Relaxed structures: HfTaS2Se2

Biaxial strain was applied to a sheet of HfTaS2Se2 in its plane. Positive strain is tensile. Only the atoms relaxed in the strained cells.

A sheet of HfTaS2Se2, relaxed in r2SCAN (VASP):
6
Lattice="6.1872 0 0 0 3.558 0 0 0 16.3264" pbc="T T F"
Se 5.189 1.779 6.527
S 2.009 0 6.726
Ta 0 0 8.163
Hf 3.094 1.779 8.163
S 4.178 0 9.6
Se 0.999 1.779 9.8

A sheet of HfTaS2Se2, relaxed in PBEsol (Quantum ESPRESSO):
6
Lattice="6.0749 0 0 0 3.4998 0 0 0 16.3264" pbc="T T F"
Se 5.101 1.75 6.509
S 1.974 0 6.699
Ta 0 0 8.163
Hf 3.037 1.75 8.163
S 4.101 0 9.627
Se 0.974 1.75 9.818

A sheet of HfTaS2Se2, relaxed in LDA (GPAW):
6
Lattice="6.0261 0 0 0 3.4696 0 0 0 16.3264" pbc="T T F"
Se 5.059 1.735 6.519
S 1.958 0 6.705
Ta 0 0 8.163
Hf 3.013 1.735 8.163
S 4.068 0 9.622
Se 0.967 1.735 9.808

A sheet of HfTaS2Se2, +1.2% biaxial strain in its plane, relaxed in r2SCAN (VASP):
6
Lattice="6.2615 0 0 0 3.6008 0 0 0 16.3264" pbc="T T F"
Se 5.252 1.8 6.543
S 2.032 0 6.746
Ta 0 0 8.163
Hf 3.131 1.8 8.163
S 4.23 0 9.581
Se 1.009 1.8 9.783

A sheet of HfTaS2Se2, +1.2% biaxial strain in its plane, relaxed in PBEsol (Quantum ESPRESSO):
6
Lattice="6.1478 0 0 0 3.5419 0 0 0 16.3264" pbc="T T F"
Se 5.164 1.771 6.525
S 1.995 0 6.719
Ta 0 0 8.163
Hf 3.074 1.771 8.163
S 4.153 0 9.608
Se 0.984 1.771 9.801

A sheet of HfTaS2Se2, +1.2% biaxial strain in its plane, relaxed in LDA (GPAW):
6
Lattice="6.0982 0 0 0 3.5112 0 0 0 16.3264" pbc="T T F"
Se 5.122 1.756 6.536
S 1.979 0 6.724
Ta 0 0 8.163
Hf 3.049 1.756 8.163
S 4.119 0 9.602
Se 0.976 1.756 9.791

A sheet of HfTaS2Se2, +2.4% biaxial strain in its plane, relaxed in r2SCAN (VASP):
6
Lattice="6.3357 0 0 0 3.6435 0 0 0 16.3264" pbc="T T F"
Se 5.316 1.822 6.56
S 2.054 0 6.765
Ta 0 0 8.163
Hf 3.168 1.822 8.163
S 4.282 0 9.561
Se 1.02 1.822 9.767

A sheet of HfTaS2Se2, +2.4% biaxial strain in its plane, relaxed in PBEsol (Quantum ESPRESSO):
6
Lattice="6.2207 0 0 0 3.5839 0 0 0 16.3264" pbc="T T F"
Se 5.227 1.792 6.542
S 2.017 0 6.738
Ta 0 0 8.163
Hf 3.11 1.792 8.163
S 4.204 0 9.588
Se 0.993 1.792 9.785

A sheet of HfTaS2Se2, +2.4% biaxial strain in its plane, relaxed in LDA (GPAW):
6
Lattice="6.1705 0 0 0 3.5529 0 0 0 16.3264" pbc="T T F"
Se 5.185 1.776 6.553
S 2.001 0 6.744
Ta 0 0 8.163
Hf 3.085 1.776 8.163
S 4.169 0 9.582
Se 0.986 1.776 9.774

A sheet of HfTaS2Se2, +4.8% biaxial strain in its plane, relaxed in r2SCAN (VASP):
6
Lattice="6.4842 0 0 0 3.7289 0 0 0 16.3264" pbc="T T F"
Se 5.444 1.864 6.594
S 2.1 0 6.807
Ta 0 0 8.163
Hf 3.242 1.864 8.163
S 4.384 0 9.52
Se 1.04 1.864 9.732

A sheet of HfTaS2Se2, +4.8% biaxial strain in its plane, relaxed in PBEsol (Quantum ESPRESSO):
6
Lattice="6.3665 0 0 0 3.6679 0 0 0 16.3264" pbc="T T F"
Se 5.354 1.834 6.576
S 2.06 0 6.78
Ta 0 0 8.163
Hf 3.183 1.834 8.163
S 4.306 0 9.547
Se 1.013 1.834 9.751

A sheet of HfTaS2Se2, +4.8% biaxial strain in its plane, relaxed in LDA (GPAW):
6
Lattice="6.3152 0 0 0 3.6361 0 0 0 16.3264" pbc="T T F"
Se 5.311 1.818 6.587
S 2.045 0 6.786
Ta 0 0 8.163
Hf 3.158 1.818 8.163
S 4.27 0 9.541
Se 1.004 1.818 9.739
